Relaxed structures: HfFeGe

Films of HfFeGe with (10-10) faces were cut to different thicknesses. Each has the bulk's composition, and bare surfaces. Indices refer to the conventional cell of the ordered crystal (P-62m). The in-plane lattice was held at the bulk's, and all atoms relaxed.

HfFeGe (P-62m), spin-polarized, relaxed in PBEsol:
{"group": "P-62m", "cell": {"a": 6.445, "c": 3.678}, "sites": [["Fe", "3f", 0, 0.2396, 0], ["Ge", "1b", 0, 0, 0.5], ["Ge", "2c", "1/3", "2/3", 0], ["Hf", "3g", 0, 0.5839, 0.5]]}

The (10-10) surface of HfFeGe (P-62m), 5.6 Å film, spin-polarized, relaxed in PBEsol:
9
Lattice="6.4451 0 0 0 3.678 0 0 0 17.6446" pbc="T T F"
Hf 1.927 1.839 6.617
Ge 6.368 0 6.791
Fe 3.941 0 7.444
Fe 1.649 0 8.822
Ge 3.307 1.839 8.822
Hf 6.02 1.839 8.822
Fe 3.941 0 10.201
Ge 6.368 0 10.853
Hf 1.927 1.839 11.028

The (10-10) surface of HfFeGe (P-62m), 11.2 Å film, spin-polarized, relaxed in PBEsol:
18
Lattice="6.4451 0 0 0 3.678 0 0 0 23.2262" pbc="T T F"
Ge 6.412 0 6.671
Hf 2.024 1.839 6.697
Fe 4.019 0 7.594
Fe 1.655 0 8.709
Hf 5.945 1.839 8.659
Ge 3.237 1.839 9.027
Fe 3.966 0 10.26
Ge 6.406 0 10.578
Hf 1.784 1.839 11.278
Hf 5.007 1.839 11.949
Ge 3.183 0 12.648
Fe 0.743 0 12.967
Ge 0.014 1.839 14.199
Fe 4.878 0 14.517
Hf 2.723 1.839 14.567
Fe 0.796 0 15.632
Hf 5.247 1.839 16.529
Ge 3.19 0 16.555
